Relaxed structures: ScRu

Films of ScRu with (110) faces were cut to different thicknesses. Each has the bulk's composition, and bare surfaces. The in-plane lattice was held at the bulk's, and all atoms relaxed.

The (110) surface of ScRu (Pm-3m), 6.7 Å film, relaxed in PBEsol (GPAW):
6
Lattice="3.1671 0 0 0 4.479 0 0 0 17.4767" pbc="T T F"
Sc 1.584 0 6.512
Ru 0 2.239 6.592
Ru 0 0 8.738
Sc 1.584 2.239 8.738
Ru 0 2.239 10.885
Sc 1.584 0 10.965

The (110) surface of ScRu (Pm-3m), 9.0 Å film, relaxed in PBEsol (GPAW):
8
Lattice="3.1671 0 0 0 4.479 0 0 0 19.7151" pbc="T T F"
Sc 1.584 0 6.536
Ru 0 2.239 6.579
Ru 0 0 8.714
Sc 1.584 2.239 8.751
Sc 1.584 0 10.964
Ru 0 2.239 11.002
Ru 0 0 13.136
Sc 1.584 2.239 13.179

The (110) surface of ScRu (Pm-3m), 11.2 Å film, relaxed in PBEsol (GPAW):
10
Lattice="3.1671 0 0 0 4.479 0 0 0 21.9535" pbc="T T F"
Sc 1.584 0 6.533
Ru 0 2.239 6.568
Ru 0 0 8.711
Sc 1.584 2.239 8.757
Sc 1.584 0 10.977
Ru 0 2.239 10.977
Ru 0 0 13.243
Sc 1.584 2.239 13.197
Sc 1.584 0 15.42
Ru 0 2.239 15.385

The (110) surface of ScRu (Pm-3m), 13.4 Å film, relaxed in PBEsol (GPAW):
12
Lattice="3.1671 0 0 0 4.479 0 0 0 24.1918" pbc="T T F"
Sc 1.584 0 6.517
Ru 0 2.239 6.561
Ru 0 0 8.7
Sc 1.584 2.239 8.748
Sc 1.584 0 10.983
Ru 0 2.239 10.972
Ru 0 0 13.22
Sc 1.584 2.239 13.209
Sc 1.584 0 15.443
Ru 0 2.239 15.492
Ru 0 0 17.631
Sc 1.584 2.239 17.675
